Crystal record: FeNiAuZn (Pmm2)

This crystal was modelled from FeNiCdZn (Pmm2; itself made from CoZn by substitution) by replacing Cd by Au.

We optimised the atoms and lattice with plane-wave PBE in Quantum ESPRESSO, keeping the symmetry. We then ran r2SCAN (VASP) on the result. For comparison we relaxed it with the machine-learned potential PET-OMat-S.

Computing times, on virtual CPUs of a shared server
Method | k-points | One run
PBE (Quantum ESPRESSO) | 12×8×7 | 1.8 min on 8 CPUs
r2SCAN (VASP) | 12×8×7 | not given
PET-OMat-S | n/a | under 1 s on 1 CPU
One run is the wall time to compute the 4-atom cell from scratch, at fixed geometry with those k-points, plus any analysis of its bands, orbitals and charges, which differs between methods.

The density of states is a broadened average over interpolated bands, and can be 20% or more from the value at the Fermi level itself. The Fermi velocity is from interpolated bands, which at times puts it 10 to 20% too low. Bulk FeNiAuZn was computed with parallel spins. At its relaxed geometry under PBE, one antiparallel start ends within 15 meV per magnetic atom, so the true order is left open.

data_FeNiAuZn
_symmetry_space_group_name_H-M 'Pmm2'
_symmetry_Int_Tables_number 25
_cell_length_a 2.765
_cell_length_b 4.435
_cell_length_c 4.514
_cell_angle_alpha 90
_cell_angle_beta 90
_cell_angle_gamma 90
loop_
_atom_site_label
_atom_site_fract_x
_atom_site_fract_y
_atom_site_fract_z
Fe1 0.5 0.5 0.4926
Ni1 0 0.5 0.0132
Zn1 0 0 0.3294
Au1 0.5 0 0.8315

Formation energy (eV/atom): PBE gives 0.060, PET-OMat-S gives 0.048
Spin moment per atom (μB): PBE gives 0.82, r2SCAN gives 0.90
Volume per atom (Å³): PBE gives 13.84, PET-OMat-S gives 13.79
Bulk modulus (GPa): PET-OMat-S gives 142
Density of states at E_F (states/eV per atom): PBE gives 0.89, r2SCAN gives 0.63
Mean Fermi velocity (10⁵ m/s): PBE gives 2.7, r2SCAN gives 3.8

It has no band gap in PBE, and the states at the Fermi level are mainly Fe d and Ni d.

At 0 K, PET-OMat-S finds no imaginary vibration in a supercell of 64 atoms. In PBE it is unstable against its elements.